Relaxed structures: Ir2Rh

Films of Ir2Rh with (100) faces were cut to different thicknesses. Each has the bulk's composition, and bare surfaces. Indices refer to the conventional cell of the ordered crystal (I4/mmm). On the cubic axes of the simpler crystal in which Rh and Ir aren't told apart, (100) is of the type {110}. The in-plane lattice was held at the bulk's, and all atoms relaxed.

Ir2Rh (I4/mmm), relaxed in r2SCAN (VASP):
{"group": "I4/mmm", "cell": {"a": 2.713, "c": 11.517}, "sites": [["Ir", "4e", 0, 0, 0.3319], ["Rh", "2a", 0, 0, 0]]}

Ir2Rh (I4/mmm), relaxed in PBEsol (VASP):
{"group": "I4/mmm", "cell": {"a": 2.698, "c": 11.45}, "sites": [["Ir", "4e", 0, 0, 0.3322], ["Rh", "2a", 0, 0, 0]]}

The (100) surface of Ir2Rh (I4/mmm), 4.0 Å film, relaxed in r2SCAN (VASP):
9
Lattice="11.5169 0 0 0 2.7127 0 0 0 15.697" pbc="T T F"
Ir 1.957 1.356 6.612
Rh 5.758 1.356 6.597
Ir 9.56 1.356 6.612
Rh 0 0 7.848
Ir 3.864 0 7.848
Ir 7.653 0 7.848
Ir 1.957 1.356 9.085
Rh 5.758 1.356 9.1
Ir 9.56 1.356 9.085

The (100) surface of Ir2Rh (I4/mmm), 4.0 Å film, relaxed in PBEsol (VASP):
9
Lattice="11.45 0 0 0 2.698 0 0 0 15.697" pbc="T T F"
Ir 1.942 1.349 6.613
Rh 5.725 1.349 6.597
Ir 9.507 1.349 6.613
Rh 0 0 7.848
Ir 3.846 0 7.848
Ir 7.604 0 7.848
Ir 1.942 1.349 9.084
Rh 5.725 1.349 9.1
Ir 9.507 1.349 9.084

The (100) surface of Ir2Rh (I4/mmm), 4.0 Å film, relaxed in LDA (SIESTA):
9
Lattice="11.3636 0 0 0 2.6834 0 0 0 15.697" pbc="T T F"
Ir 1.924 1.342 6.619
Rh 5.682 1.342 6.598
Ir 9.439 1.342 6.619
Rh 0 0 7.848
Ir 3.817 0 7.848
Ir 7.547 0 7.848
Ir 1.924 1.342 9.078
Rh 5.682 1.342 9.099
Ir 9.439 1.342 9.078

The (100) surface of Ir2Rh (I4/mmm), 5.4 Å film, relaxed in r2SCAN (VASP):
12
Lattice="11.5169 0 0 0 2.7127 0 0 0 17.0454" pbc="T T F"
Ir 2.015 1.356 6.654
Rh 5.758 1.356 6.673
Ir 9.502 1.356 6.654
Rh 0 0 7.485
Ir 3.899 0 7.753
Ir 7.618 0 7.753
Ir 1.859 1.356 9.292
Ir 9.658 1.356 9.292
Rh 5.758 1.356 9.561
Rh 0 0 10.372
Ir 3.744 0 10.391
Ir 7.773 0 10.391

The (100) surface of Ir2Rh (I4/mmm), 5.4 Å film, relaxed in PBEsol (VASP):
12
Lattice="11.45 0 0 0 2.698 0 0 0 17.0454" pbc="T T F"
Ir 1.977 1.349 6.658
Rh 5.725 1.349 6.678
Ir 9.473 1.349 6.658
Rh 0 0 7.579
Ir 3.859 0 7.757
Ir 7.591 0 7.757
Ir 1.866 1.349 9.289
Ir 9.584 1.349 9.289
Rh 5.725 1.349 9.467
Rh 0 0 10.368
Ir 3.748 0 10.388
Ir 7.702 0 10.388

The (100) surface of Ir2Rh (I4/mmm), 5.4 Å film, relaxed in LDA (SIESTA):
12
Lattice="11.3636 0 0 0 2.6834 0 0 0 17.0454" pbc="T T F"
Ir 1.99 1.342 6.667
Rh 5.682 1.342 6.685
Ir 9.374 1.342 6.667
Rh 0 0 7.531
Ir 3.85 0 7.786
Ir 7.513 0 7.786
Ir 1.832 1.342 9.26
Ir 9.532 1.342 9.26
Rh 5.682 1.342 9.514
Rh 0 0 10.36
Ir 3.692 0 10.379
Ir 7.672 0 10.379

The (100) surface of Ir2Rh (I4/mmm), 6.7 Å film, relaxed in r2SCAN (VASP):
15
Lattice="11.5169 0 0 0 2.7127 0 0 0 18.3939" pbc="T T F"
Ir 1.932 1.356 6.616
Rh 5.758 1.356 6.619
Ir 9.585 1.356 6.616
Rh 0 0 7.779
Ir 3.834 0 7.772
Ir 7.683 0 7.772
Ir 1.93 1.356 9.197
Rh 5.758 1.356 9.197
Ir 9.587 1.356 9.197
Rh 0 0 10.615
Ir 3.834 0 10.622
Ir 7.683 0 10.622
Ir 1.932 1.356 11.778
Rh 5.758 1.356 11.775
Ir 9.585 1.356 11.778

The (100) surface of Ir2Rh (I4/mmm), 6.7 Å film, relaxed in PBEsol (VASP):
15
Lattice="11.45 0 0 0 2.698 0 0 0 18.3939" pbc="T T F"
Ir 1.919 1.349 6.626
Rh 5.725 1.349 6.634
Ir 9.531 1.349 6.626
Rh 0 0 7.797
Ir 3.813 0 7.791
Ir 7.637 0 7.791
Ir 1.914 1.349 9.197
Rh 5.725 1.349 9.197
Ir 9.536 1.349 9.197
Rh 0 0 10.597
Ir 3.813 0 10.603
Ir 7.637 0 10.603
Ir 1.919 1.349 11.768
Rh 5.725 1.349 11.76
Ir 9.531 1.349 11.768

The (100) surface of Ir2Rh (I4/mmm), 6.7 Å film, relaxed in LDA (SIESTA):
15
Lattice="11.3636 0 0 0 2.6834 0 0 0 18.3939" pbc="T T F"
Ir 1.906 1.342 6.645
Rh 5.682 1.342 6.642
Ir 9.458 1.342 6.645
Rh 0 0 7.796
Ir 3.787 0 7.804
Ir 7.577 0 7.804
Ir 1.896 1.342 9.197
Rh 5.682 1.342 9.197
Ir 9.468 1.342 9.197
Rh 0 0 10.598
Ir 3.787 0 10.589
Ir 7.577 0 10.589
Ir 1.906 1.342 11.749
Ir 9.458 1.342 11.749
Rh 5.682 1.342 11.752
